Crystal record: Co7RhNi2 (P3m1)

Co7RhNi2 was modelled from Co7PdNi2 (P3m1; itself made from Co by substitution) by replacing Pd by Rh.

r2SCAN: meta-GGA DFT (VASP), gave the structure
PBEsol: plane-wave DFT (VASP), relaxed for itself
SevenNet-l3i5: machine-learned potential, relaxed for itself

Computing times, on virtual CPUs of a shared AMD EPYC server
Method | k-points | One run
r2SCAN (VASP) | 15×15×2 | not given
r2SCAN (GPAW) | 15×15×2 | 48 min on 8 CPUs
PBEsol (VASP) | 15×15×2 | not given
mBEEF (VASP) | 15×15×2 | not given
SevenNet-l3i5 | n/a | 1.1 s on 1 CPU
One run is the wall time to compute the 10-atom cell from scratch, at fixed geometry with those k-points, plus any analysis of its bands, orbitals and charges, which differs between methods.

r2SCAN tends to overstate a metal's moments. The density of states is a broadened average over interpolated bands, and can be 20% or more from the value at the Fermi level itself. The spins were started parallel, and another order may lie lower.

The crystal is trigonal (P3m1). Its primitive cell in fractional coordinates:
a, b, c = 2.519, 2.519, 20.183 Å; α, β, γ = 90°, 90°, 120°
Co 0.3333 0.6667 0.0504
Co 0.3333 0.6667 0.2485
Co 0.3333 0.6667 0.4467
Co 0.6667 0.3333 0.5427
Co 0.6667 0.3333 0.7571
Co 0.3333 0.6667 0.8534
Co 0.6667 0.3333 0.9543
Ni 0.6667 0.3333 0.1498
Ni 0.6667 0.3333 0.3471
Rh 0.3333 0.6667 0.6501

At 0 K, SevenNet-l3i5 finds no imaginary vibration at the zone centre.

Property | r2SCAN | PBEsol | SevenNet-l3i5
Formation energy (eV/atom) | 0.018 | 0.037 | 0.015
Spin moment per atom (μB) | 1.47 | 1.32 | n/a
Volume per atom (Å³) | 11.09 | 10.80 | 11.32
Bulk modulus (GPa) | n/a | n/a | 205
Density of states at E_F (states/eV per atom) | 0.77 | 1.02 | n/a

It has no band gap in r2SCAN, and the states at the Fermi level are mainly Co d and Ni d.